Relaxed structures: MgZrGa6

The Mg and Zr atoms of MgZrGa6 were arranged in different patterns on the sites that they share. All patterns used one cell of 24 atoms with 6 of these sites, and the atoms and the lattice relaxed.

MgZrGa6 (C2/m), P4/mmm order, relaxed in r2SCAN:
{"group": "C2/m", "cell": {"a": 8.252, "b": 8.296, "c": 4.026, "beta": 90.43}, "sites": [["Ga", "4e", 0.25, 0.25, 0], ["Ga", "4h", 0, 0.2464, 0.5], ["Ga", "4i", 0.2465, 0, 0.4986], ["Mg", "2a", 0, 0, 0], ["Zr", "2b", 0, 0.5, 0]]}

MgZrGa6 (C2/m), P4/mmm order, relaxed in PBEsol:
{"group": "C2/m", "cell": {"a": 8.231, "b": 8.263, "c": 4.007, "beta": 90.33}, "sites": [["Ga", "4e", 0.25, 0.25, 0], ["Ga", "4h", 0, 0.2477, 0.5], ["Ga", "4i", 0.2478, 0, 0.4987], ["Mg", "2a", 0, 0, 0], ["Zr", "2b", 0, 0.5, 0]]}

MgZrGa6 (C2/m), C2/m order, relaxed in PBEsol:
{"group": "C2/m", "cell": {"a": 11.644, "b": 8.236, "c": 8.996, "beta": 108.56}, "sites": [["Ga", "4e", 0.25, 0.25, 0], ["Ga", "4g", 0, 0.2429, 0], ["Ga", "4i", 0.0838, 0, 0.8341], ["Ga", "4i", 0.086, 0.5, 0.8325], ["Ga", "4i", 0.2474, 0, 0.4985], ["Ga", "8j", 0.082, 0.2452, 0.3328], ["Ga", "8j", 0.1694, 0.2485, 0.6666], ["Mg", "2c", 0, 0, 0.5], ["Mg", "4i", 0.1653, 0, 0.1672], ["Zr", "2d", 0, 0.5, 0.5], ["Zr", "4i", 0.1625, 0.5, 0.1627]]}

MgZrGa6 (Cm), relaxed in PBEsol:
{"group": "Cm", "cell": {"a": 11.794, "b": 8.074, "c": 9.077, "beta": 108.8}, "sites": [["Ga", "2a", 0.0803, 0.5, 0.3279], ["Ga", "2a", 0.0831, 0, 0.3273], ["Ga", "2a", 0.2495, 0, 0.9978], ["Ga", "2a", 0.2511, 0.5, 0.0046], ["Ga", "2a", 0.4164, 0, 0.6663], ["Ga", "2a", 0.4196, 0.5, 0.676], ["Ga", "4b", 0.0814, 0.252, 0.8348], ["Ga", "4b", 0.1651, 0.2513, 0.1665], ["Ga", "4b", 0.2515, 0.2462, 0.4991], ["Ga", "4b", 0.3361, 0.2486, 0.8342], ["Ga", "4b", 0.4184, 0.2502, 0.1666], ["Ga", "4b", 0.4979, 0.2449, 0.4997], ["Mg", "2a", 0.0021, 0, 0.0019], ["Mg", "2a", 0.3314, 0, 0.3277], ["Mg", "2a", 0.4982, 0, 0.9997], ["Zr", "2a", 0.1643, 0, 0.6595], ["Zr", "2a", 0.1677, 0.5, 0.6657], ["Zr", "2a", 0.3356, 0.5, 0.3438]]}
